Crystal record: Mg4YCu2 (R-3m)

The starting structure is a calculated one from the Alexandria database (agm003258086).

Our DFT code relaxed the cell in r2SCAN, with our DFT code's soft PAW datasets, plane waves to 500 eV, Gaussian smearing of 0.1 eV. A copy was also relaxed with PBEsol (our DFT code) and the machine-learned potential SevenNet-0.

Computing times, on virtual CPUs of a shared AMD EPYC server
Method | k-points | One run
r2SCAN (our DFT code) | 8×8×8 | 53 s on 1 CPU
r2SCAN (VASP) | 8×8×8 | not given
PBEsol (our DFT code) | 8×8×8 | 31 s on 1 CPU
r2SCAN+SOC (our DFT code) | 8×8×8 | 57 s on 2 CPUs
OFR2 (VASP) | 8×8×8 | not given
HSE06 (our DFT code) | 8×8×8 | 2.2 min on 8 CPUs
SevenNet-0 | n/a | under 1 s on 1 CPU
One run is the wall time to compute the 7-atom cell from scratch, at fixed geometry with those k-points, plus any analysis of its bands, orbitals and charges, which differs between methods.

The density of states is a broadened average over interpolated bands, and can be 20% or more from the value at the Fermi level itself.

Formation energy (eV/atom): r2SCAN gives −0.089, PBEsol gives −0.080, SevenNet-0 gives −0.103
Volume per atom (Å³): r2SCAN gives 19.71, PBEsol gives 19.24, SevenNet-0 gives 19.85
Bulk modulus (GPa): PBEsol gives 56, SevenNet-0 gives 56
Density of states at E_F (states/eV per atom): r2SCAN gives 0.32, PBEsol gives 0.33
Shear modulus (GPa): PBEsol gives 30, SevenNet-0 gives 17
Debye temperature from elasticity (K): PBEsol gives 342, SevenNet-0 gives 261
Highest phonon at Γ (cm⁻¹): PBEsol gives 300, SevenNet-0 gives 265

It has no band gap in r2SCAN. It has none in HSE06 either.

At 0 K, PBEsol finds no imaginary vibration at the zone centre, though SevenNet-0 finds a vibration that is very soft or unstable.

The crystal is trigonal (R-3m). Its primitive cell in extended XYZ format, in Å:
7
Lattice="-4.8324 0 0 2.4162 -4.185 0 -2.4162 1.395 6.8227" pbc="T T T"
Mg -4.832 0 3.353
Mg 0 -2.79 3.469
Mg -2.416 -1.395 1.813
Mg -2.416 -1.395 5.009
Cu -4.832 0 5.958
Cu 0 -2.79 0.865
Y 0 0 0